Magnetic moments of Gd2Pt7SiP3 (I-4m2)

The starting structure is that of Ca2Pt7AlP3 (I-4m2), with Ca replaced by Gd, and Al replaced by Si.

VASP relaxed the atoms and the lattice in PBE+U, with PBE PAW potentials (Si, P, Gd, Pt), a 520 eV cutoff, Gaussian smearing of 0.1 eV, U = 6 eV on Gd f and 6×6×6 k-points along the computed cell's own vectors. The spins are collinear and spin–orbit coupling is left out, so no moment has an orbital part. An atom's moment is the part within a sphere round it, so the atoms' moments needn't add up to the cell's. In a test, a search of spin orders like the one below ended with antiparallel spins for three in four known antiferromagnets, and with parallel ones for seven in eight ferromagnets.

Computing times, on virtual CPUs of a shared Intel Xeon server
Method | k-points | Work | Runs | Total CPU time
PBE+U (VASP) | 6×6×6 | 1 cell of 13 atoms, relaxed | 7 | 46 h
A total includes any relaxation, mostly from another method's geometry, and further runs for band edges, spin states, other properties or references, whose cells and meshes can differ.

A machine-learned potential finds that the relaxed structure, once disturbed, distorts and gains about 28 meV per atom or more. The PBE+U formation energy is against the pure elements, each relaxed by the same method, and has no fitted corrections. In a test on known compounds, such values lay typically 0.05 eV per atom from measured enthalpies, and over 0.18 in one case of ten. It doesn't show whether the crystal is stable against other compounds.

The crystal is tetragonal, I-4m2 (No. 119), with a = 4.124 Å, c = 26.349 Å. These and the sites are of the conventional cell, and the computed one has 13 atoms.

Element | Site | Position | Spin moment in PBE+U (μB)
Si | 2b | 0, 0, 1/2 | 0.00
P | 4e | 0, 0, 0.1193 | −0.01
P | 2c | 0, 1/2, 1/4 | −0.02
Gd | 4e | 0, 0, 0.3347 | 6.89
Pt | 4f | 0, 1/2, 0.0711 | −0.01
Pt | 4f | 1/2, 0, 0.0739 | −0.01
Pt | 4e | 0, 0, 0.2083 | −0.04
Pt | 2a | 0, 0, 0 | 0.00

Property | Method and value
Net spin moment of the 13-atom cell | PBE+U gives 14.17 μB
Formation energy | PBE+U gives −0.839 eV/atom
Volume | PBE+U gives 17.24 Å³ per atom

In PBE+U the state given has parallel spins, and no gap or one of under 0.1 eV. Its spins started with sizes of 7 μB on Gd. The crystal was first relaxed from a start with parallel spins, and one other pattern of signs was then tried at that geometry. The first state is the one given. The other had antiparallel spins that cancel, and lay within 1 meV per atom of Gd of it, above or below. So small a difference leaves the true order open. The relaxation kept the symmetry of the atoms and their starting spins. Any distortions of under 0.02 Å were then averaged out.